Magnetic moments of Fe6CdSb4 (P-6m2)

The starting structure is that of MgRh6As4 (P-6m2), with Rh replaced by Fe, Mg replaced by Cd, and As replaced by Sb.

Method
VASP relaxed the atoms and the lattice in PBE, with PBE PAW potentials (Fe_pv, Cd, Sb), a 520 eV cutoff, Gaussian smearing of 0.1 eV and 4×4×6 k-points along the computed cell's own vectors. The spins are collinear and spin–orbit coupling is left out, so no moment has an orbital part. An atom's moment is the part within a sphere round it, so the atoms' moments needn't add up to the cell's. In a test, such moments on V to Ni lay typically 0.2 to 0.4 μB from measured ordered moments. In a test, a search of spin orders like the one below ended with antiparallel spins for three in four known antiferromagnets, and with parallel ones for seven in eight ferromagnets.

Computing times, on virtual CPUs of a shared server
Method | k-points | Work | Runs | Total CPU time
PBE (VASP) | 4×4×6 | 1 cell of 11 atoms, relaxed | 7 | 8.7 h
A total includes any relaxation, mostly from another method's geometry, and further runs for band edges, spin states, other properties or references, whose cells and meshes can differ.

A machine-learned potential finds that the relaxed structure, once disturbed, distorts and gains about 119 meV per atom or more. The PBE formation energy is against the pure elements, each relaxed by the same method, and has no fitted corrections. In a test on known compounds, such values lay typically 0.05 eV per atom from measured enthalpies, and over 0.18 in one case of ten.

Structure
The crystal is hexagonal, P-6m2 (No. 187), with a = 7.321 Å, c = 4.236 Å. These and the sites are of the conventional cell, and the computed one has 11 atoms.

Element | Site | Position | Spin moment in PBE (μB)
Fe | 3k | 0.2275, 0.1137, 1/2 | 2.18
Fe | 3j | 0.2198, 0.4395, 0 | 2.38
Cd | 1e | 2/3, 1/3, 0 | 0.06
Sb | 3k | 0.0270, 0.5135, 1/2 | −0.08
Sb | 1a | 0, 0, 0 | −0.05

Results
Net spin moment of the 11-atom cell: PBE gives 13.28 μB
Formation energy: PBE gives 0.264 eV/atom
Volume: PBE gives 17.87 Å³ per atom

In PBE the state given has parallel spins, and no gap or one of under 0.1 eV. Its spins started with sizes of 3 μB on Fe. The crystal was first relaxed from a start with parallel spins, and two other patterns of signs were then tried at that geometry. The first state is the one given. The nearest other had antiparallel spins that cancel, and lay 16 meV per atom of Fe above it. An order that wasn't tried may lie lower. The relaxation kept the symmetry of the atoms and their starting spins. Any distortions of under 0.02 Å were then averaged out.

As the formation energy is positive, the crystal is unstable against its elements in this method.